Relaxed structures: TiAl

In TiAl, one Ti atom in 16 was replaced by Nb or W. All runs used one cell of 32 atoms, in which the atoms and the lattice relaxed.

Nb substituting for Ti in TiAl (P4/mmm), 1 in 16, relaxed in PBEsol (VASP):
{"group": "I4/mmm", "cell": {"a": 11.178, "c": 8.091}, "sites": [["Al", "16k", 0.1248, 0.3752, 0.25], ["Al", "16m", 0.1254, 0.1254, 0.2511], ["Nb", "2a", 0, 0, 0], ["Ti", "2b", 0, 0, 0.5], ["Ti", "4c", 0, 0.5, 0], ["Ti", "8h", 0.2497, 0.2497, 0], ["Ti", "8i", 0, 0.25, 0], ["Ti", "8j", 0, 0.2503, 0.5]]}

W substituting for Ti in TiAl (P4/mmm), 1 in 16, relaxed in PBEsol (VASP):
{"group": "I4/mmm", "cell": {"a": 11.145, "c": 8.081}, "sites": [["Al", "16k", 0.1249, 0.3751, 0.25], ["Al", "16m", 0.1242, 0.1242, 0.2493], ["Ti", "2b", 0, 0, 0.5], ["Ti", "4c", 0, 0.5, 0], ["Ti", "8h", 0.2498, 0.2498, 0.5], ["Ti", "8i", 0, 0.2467, 0], ["Ti", "8j", 0, 0.2486, 0.5], ["W", "2a", 0, 0, 0]]}
